Relaxed structures: ZrTi3Si4

In ZrTi3Si4 at 2 GPa, every Ti atom was replaced by Nb or Hf. Each began in the structure of ZrTi3Si4, and the atoms and the lattice relaxed at 2 GPa within its symmetry.

ZrTi3Si4 (Pm), at 2 GPa, relaxed in LDA (GPAW):
{"group": "Pm", "cell": {"a": 5.001, "b": 3.619, "c": 6.516, "beta": 90.68}, "sites": [["Si", "1a", 0.1437, 0, 0.5389], ["Si", "1a", 0.3493, 0, 0.0485], ["Si", "1b", 0.6453, 0.5, 0.9692], ["Si", "1b", 0.8605, 0.5, 0.4437], ["Ti", "1a", 0.873, 0, 0.1754], ["Ti", "1b", 0.1264, 0.5, 0.8247], ["Ti", "1b", 0.3713, 0.5, 0.3231], ["Zr", "1a", 0.6306, 0, 0.6765]]}

ZrTi3Si4 (Pm), at 2 GPa, relaxed in PBE (SIESTA):
{"group": "Pm", "cell": {"a": 5.09, "b": 3.677, "c": 6.655, "beta": 90.61}, "sites": [["Si", "1a", 0.143, 0, 0.5394], ["Si", "1a", 0.3505, 0, 0.0483], ["Si", "1b", 0.6446, 0.5, 0.9683], ["Si", "1b", 0.8608, 0.5, 0.4443], ["Ti", "1a", 0.8736, 0, 0.1753], ["Ti", "1b", 0.1259, 0.5, 0.8251], ["Ti", "1b", 0.3718, 0.5, 0.3228], ["Zr", "1a", 0.6297, 0, 0.6765]]}

ZrNb3Si4 (Pm), at 2 GPa, relaxed in LDA (GPAW):
{"group": "Pm", "cell": {"a": 5.038, "b": 3.698, "c": 6.521, "beta": 90.68}, "sites": [["Nb", "1a", 0.8713, 0, 0.177], ["Nb", "1b", 0.1271, 0.5, 0.822], ["Nb", "1b", 0.3747, 0.5, 0.3246], ["Si", "1a", 0.139, 0, 0.5403], ["Si", "1a", 0.355, 0, 0.048], ["Si", "1b", 0.6407, 0.5, 0.9632], ["Si", "1b", 0.8637, 0.5, 0.4488], ["Zr", "1a", 0.6286, 0, 0.676]]}

ZrNb3Si4 (Pm), at 2 GPa, relaxed in PBE (SIESTA):
{"group": "Pm", "cell": {"a": 5.112, "b": 3.759, "c": 6.638, "beta": 90.67}, "sites": [["Nb", "1a", 0.8713, 0, 0.1773], ["Nb", "1b", 0.1271, 0.5, 0.8217], ["Nb", "1b", 0.3747, 0.5, 0.3245], ["Si", "1a", 0.1388, 0, 0.5404], ["Si", "1a", 0.3553, 0, 0.048], ["Si", "1b", 0.6404, 0.5, 0.9631], ["Si", "1b", 0.864, 0.5, 0.4487], ["Zr", "1a", 0.6284, 0, 0.6763]]}

ZrHf3Si4 (Pm), at 2 GPa, relaxed in LDA (GPAW):
{"group": "Pm", "cell": {"a": 5.171, "b": 3.72, "c": 6.785, "beta": 90.1}, "sites": [["Hf", "1a", 0.8745, 0, 0.1753], ["Hf", "1b", 0.1255, 0.5, 0.8251], ["Hf", "1b", 0.3737, 0.5, 0.324], ["Si", "1a", 0.1399, 0, 0.5426], ["Si", "1a", 0.3595, 0, 0.0437], ["Si", "1b", 0.6399, 0.5, 0.9581], ["Si", "1b", 0.8607, 0.5, 0.4557], ["Zr", "1a", 0.6263, 0, 0.6756]]}

ZrHf3Si4 (Pm), at 2 GPa, relaxed in PBE (SIESTA):
{"group": "Pm", "cell": {"a": 5.252, "b": 3.782, "c": 6.907, "beta": 90.1}, "sites": [["Hf", "1a", 0.8744, 0, 0.1753], ["Hf", "1b", 0.1256, 0.5, 0.825], ["Hf", "1b", 0.3737, 0.5, 0.3239], ["Si", "1a", 0.1401, 0, 0.5429], ["Si", "1a", 0.3594, 0, 0.0439], ["Si", "1b", 0.6401, 0.5, 0.9578], ["Si", "1b", 0.8606, 0.5, 0.4555], ["Zr", "1a", 0.6263, 0, 0.6757]]}
